Relaxed structures: GaAlN2

In GaAlN2, every Al atom was replaced by Y or In. Each began in the structure of GaAlN2, and the atoms and the lattice relaxed within its symmetry.

GaAlN2 (P-4m2), relaxed in PBE (GPAW):
{"group": "P-4m2", "cell": {"a": 3.189, "c": 4.494}, "sites": [["Al", "1c", 0.5, 0.5, 0.5], ["Ga", "1a", 0, 0, 0], ["N", "2g", 0, 0.5, 0.265]]}

GaAlN2 (P-4m2), relaxed in LAK (VASP):
{"group": "P-4m2", "cell": {"a": 3.16, "c": 4.457}, "sites": [["Al", "1c", 0.5, 0.5, 0.5], ["Ga", "1a", 0, 0, 0], ["N", "2g", 0, 0.5, 0.2629]]}

GaYN2 (P-4m2), relaxed in PBE (GPAW):
{"group": "P-4m2", "cell": {"a": 3.513, "c": 4.892}, "sites": [["Ga", "1a", 0, 0, 0], ["N", "2g", 0, 0.5, 0.2197], ["Y", "1c", 0.5, 0.5, 0.5]]}

GaYN2 (P-4m2), relaxed in LAK (VASP):
{"group": "P-4m2", "cell": {"a": 3.495, "c": 4.932}, "sites": [["Ga", "1a", 0, 0, 0], ["N", "2g", 0, 0.5, 0.2148], ["Y", "1c", 0.5, 0.5, 0.5]]}

GaInN2 (P-4m2), relaxed in PBE (GPAW):
{"group": "P-4m2", "cell": {"a": 3.393, "c": 4.848}, "sites": [["Ga", "1a", 0, 0, 0], ["In", "1c", 0.5, 0.5, 0.5], ["N", "2g", 0, 0.5, 0.2248]]}

GaInN2 (P-4m2), relaxed in LAK (VASP):
{"group": "P-4m2", "cell": {"a": 3.378, "c": 4.87}, "sites": [["Ga", "1a", 0, 0, 0], ["In", "1c", 0.5, 0.5, 0.5], ["N", "2g", 0, 0.5, 0.2208]]}
